Relaxed structures from a DFT study of Si (Fd-3m) with Al on 1.85% of the Si sites (9.2×10²⁰ cm⁻³); periodic array of neutral dopants, at the undoped r2SCAN lattice

They can include metastable forms, forms that only their symmetry keeps from distorting, and reference structures, such as a clean host or a free molecule. Many lattices were held, and may come from another functional.

A doped cell (AlSi53), relaxed in r2SCAN on the undoped crystal's lattice:
{"group": "F-43m", "cell": {"a": 16.333}, "sites": [["Al", "4b", 0, 0, 0.5], ["Si", "4c", 0.25, 0.25, 0.25], ["Si", "16e", 0.0833, 0.0833, 0.9167], ["Si", "16e", 0.0853, 0.0853, 0.5853], ["Si", "16e", 0.1666, 0.1666, 0.1666], ["Si", "16e", 0.1667, 0.1667, 0.8333], ["Si", "24f", 0, 0, 0.1668], ["Si", "24g", 0.083, 0.25, 0.75], ["Si", "48h", 0.0006, 0.1669, 0.6669], ["Si", "48h", 0.0833, 0.0833, 0.2503]]}
